Relaxed structures: MgCdHg2S4

In MgCdHg2S4, one Cd atom in 8 was replaced by Zn or Tl. All runs used one cell of 64 atoms, in which the atoms and the lattice relaxed.

MgCdHg2S4 (I-42m), relaxed in r2SCAN+D3(BJ)-ATM:
{"group": "I-42m", "cell": {"a": 5.843, "c": 11.56}, "sites": [["Cd", "2b", 0, 0, 0.5], ["Hg", "4d", 0, 0.5, 0.25], ["Mg", "2a", 0, 0, 0], ["S", "8i", 0.243, 0.243, 0.88]]}

Zn substituting for Cd in MgCdHg2S4 (I-42m), 1 in 8, relaxed in r2SCAN:
{"group": "I-42m", "cell": {"a": 11.693, "c": 23.182}, "sites": [["Cd", "2b", 0, 0, 0.5], ["Cd", "4c", 0, 0.5, 0], ["Cd", "8i", 0.2497, 0.2497, 0.2499], ["Hg", "16j", 0.0006, 0.2463, 0.1235], ["Hg", "16j", 0.0006, 0.2506, 0.6248], ["Mg", "4d", 0, 0.5, 0.25], ["Mg", "4e", 0, 0, 0.2506], ["Mg", "8i", 0.2468, 0.2468, 0], ["S", "8i", 0.1195, 0.1195, 0.0557], ["S", "8i", 0.1214, 0.1214, 0.8096], ["S", "8i", 0.1216, 0.1216, 0.3106], ["S", "8i", 0.1302, 0.1302, 0.5594], ["S", "16j", 0.1201, 0.3765, 0.1892], ["S", "16j", 0.1281, 0.3712, 0.9401], ["Zn", "2a", 0, 0, 0]]}

Zn substituting for Cd in MgCdHg2S4 (I-42m), 1 in 8, relaxed in PBEsol:
{"group": "I-42m", "cell": {"a": 11.616, "c": 22.996}, "sites": [["Cd", "2b", 0, 0, 0.5], ["Cd", "4c", 0, 0.5, 0], ["Cd", "8i", 0.2498, 0.2498, 0.2498], ["Hg", "16j", 0.0003, 0.2464, 0.1234], ["Hg", "16j", 0.0006, 0.2505, 0.6249], ["Mg", "4d", 0, 0.5, 0.25], ["Mg", "4e", 0, 0, 0.2505], ["Mg", "8i", 0.2469, 0.2469, 0.0001], ["S", "8i", 0.119, 0.119, 0.0562], ["S", "8i", 0.1222, 0.1222, 0.81], ["S", "8i", 0.1224, 0.1224, 0.3109], ["S", "8i", 0.1292, 0.1292, 0.5598], ["S", "16j", 0.1208, 0.3758, 0.1888], ["S", "16j", 0.1275, 0.372, 0.9397], ["Zn", "2a", 0, 0, 0]]}

Zn substituting for Cd in MgCdHg2S4 (I-42m), 1 in 8, relaxed in r2SCAN+D3(BJ)-ATM:
{"group": "I-42m", "cell": {"a": 11.648, "c": 23.079}, "sites": [["Cd", "2b", 0, 0, 0.5], ["Cd", "4c", 0, 0.5, 0], ["Cd", "8i", 0.2498, 0.2498, 0.2499], ["Hg", "16j", 0.0006, 0.2506, 0.6248], ["Hg", "16j", 0.0007, 0.2462, 0.1234], ["Mg", "4d", 0, 0.5, 0.25], ["Mg", "4e", 0, 0, 0.2506], ["Mg", "8i", 0.2468, 0.2468, 0], ["S", "8i", 0.1195, 0.1195, 0.0556], ["S", "8i", 0.1213, 0.1213, 0.8096], ["S", "8i", 0.1216, 0.1216, 0.3106], ["S", "8i", 0.1302, 0.1302, 0.5594], ["S", "16j", 0.12, 0.3766, 0.1893], ["S", "16j", 0.1282, 0.3711, 0.9401], ["Zn", "2a", 0, 0, 0]]}

Tl substituting for Cd in MgCdHg2S4 (I-42m), 1 in 8, spin-polarized, relaxed in r2SCAN:
{"group": "I-42m", "cell": {"a": 11.764, "c": 23.271}, "sites": [["Cd", "2b", 0, 0, 0.5], ["Cd", "4c", 0, 0.5, 0], ["Cd", "8i", 0.25, 0.25, 0.7499], ["Hg", "16j", 0.0002, 0.2494, 0.3748], ["Hg", "16j", 0.0013, 0.2531, 0.8737], ["Mg", "4d", 0, 0.5, 0.25], ["Mg", "4e", 0, 0, 0.2497], ["Mg", "8i", 0.2473, 0.2473, 0.4998], ["S", "8i", 0.1216, 0.1216, 0.3096], ["S", "8i", 0.1218, 0.1218, 0.8101], ["S", "8i", 0.1271, 0.1271, 0.5605], ["S", "8i", 0.1359, 0.1359, 0.0641], ["S", "16j", 0.1201, 0.3774, 0.6905], ["S", "16j", 0.1281, 0.3713, 0.44], ["Tl", "2a", 0, 0, 0]]}

Tl substituting for Cd in MgCdHg2S4 (I-42m), 1 in 8, spin-polarized, relaxed in PBEsol:
{"group": "I-42m", "cell": {"a": 11.677, "c": 23.11}, "sites": [["Cd", "2b", 0, 0, 0.5], ["Cd", "4c", 0, 0.5, 0], ["Cd", "8i", 0.25, 0.25, 0.2499], ["Hg", "16j", 0.0003, 0.2495, 0.3749], ["Hg", "16j", 0.0013, 0.2531, 0.8736], ["Mg", "4d", 0, 0.5, 0.25], ["Mg", "4e", 0, 0, 0.2498], ["Mg", "8i", 0.2474, 0.2474, 0.4997], ["S", "8i", 0.1224, 0.1224, 0.31], ["S", "8i", 0.1225, 0.1225, 0.8105], ["S", "8i", 0.1265, 0.1265, 0.5608], ["S", "8i", 0.1346, 0.1346, 0.0643], ["S", "16j", 0.1209, 0.3766, 0.6901], ["S", "16j", 0.1274, 0.3722, 0.4396], ["Tl", "2a", 0, 0, 0]]}

Tl substituting for Cd in MgCdHg2S4 (I-42m), 1 in 8, spin-polarized, relaxed in r2SCAN+D3(BJ)-ATM:
{"group": "I-42m", "cell": {"a": 11.718, "c": 23.168}, "sites": [["Cd", "2b", 0, 0, 0.5], ["Cd", "4c", 0, 0.5, 0], ["Cd", "8i", 0.25, 0.25, 0.2498], ["Hg", "16j", 0.0002, 0.2494, 0.3748], ["Hg", "16j", 0.0015, 0.2531, 0.8736], ["Mg", "4d", 0, 0.5, 0.25], ["Mg", "4e", 0, 0, 0.2498], ["Mg", "8i", 0.2473, 0.2473, 0.4998], ["S", "8i", 0.1216, 0.1216, 0.3095], ["S", "8i", 0.1217, 0.1217, 0.81], ["S", "8i", 0.1271, 0.1271, 0.5604], ["S", "8i", 0.1359, 0.1359, 0.0641], ["S", "16j", 0.12, 0.3774, 0.6906], ["S", "16j", 0.1282, 0.3712, 0.44], ["Tl", "2a", 0, 0, 0]]}
